Trigonal Al4Zr3O12 from first principles

Al4Zr3O12 was built from La4Ti3O12 (R-3) by replacing La by Al, then replacing Ti by Zr.

The geometry is from HSE06 (VASP, 520 eV cutoff) under symmetry constraints. Single-point runs followed with MS1 (VASP). Values from r2SCAN (VASP) and the machine-learned potential SevenNet-l3i5 follow a separate relaxation.

Computing times, on virtual CPUs of a shared Intel Xeon server
Method | k-points | One run
HSE06 (VASP) | 3×3×3 | 12 min on 16 CPUs
r2SCAN (VASP) | 5×5×5 | 4.5 min on 2 CPUs
MS1 (VASP) | 5×5×5 | 9.7 min on 1 CPU
SevenNet-l3i5 | n/a | 1.4 s on 1 CPU
One run is the wall time to compute the 19-atom cell from scratch, at fixed geometry with those k-points, plus any analysis of its bands, orbitals and charges, which differs between methods. Semilocal runs correct the energies, forces and stresses of HSE06 (VASP) for a coarse k-mesh, and a single run's time leaves them out.

MS1 is a meta-GGA “made simple”, with one fitted parameter. MS1 typically makes a semiconductor's gap 0.6 eV too narrow. The HSE06 k-mesh is coarse, which can put its gap about 0.05 eV off.

{"space_group": "R-3 (No. 148, hexagonal axes)", "abc_angstrom": [5.021, 5.021, 27.259], "angles": [90, 90, 120], "sites": [["O", "18f", 0.3212, 0.0018, 0.2875], ["O", "18f", 0.3628, 0.0455, 0.1276], ["Zr", "3a", 0, 0, 0], ["Zr", "6c", 0, 0, 0.4197], ["Al", "6c", 0, 0, 0.1579], ["Al", "6c", 0, 0, 0.2559]]}

Zr has 6 O at 2.04 to 2.15 Å; Al has 6 O at 1.82 to 2.02 Å.

Property | Method and value
Band gap (eV) | HSE06 gives 5.99, r2SCAN gives 4.78, MS1 gives 4.79
Formation energy (eV/atom) | HSE06 gives −3.305, r2SCAN gives −3.461, SevenNet-l3i5 gives −3.073
Volume per atom (Å³) | HSE06 gives 10.44, r2SCAN gives 10.49, SevenNet-l3i5 gives 10.80
Bulk modulus (GPa) | SevenNet-l3i5 gives 206
Harmonic-mean electron mass (m_e) | r2SCAN gives 1.476

In HSE06 the gap is indirect; the valence edge is mainly O p.

At 0 K, SevenNet-l3i5 finds no imaginary vibration at the zone centre.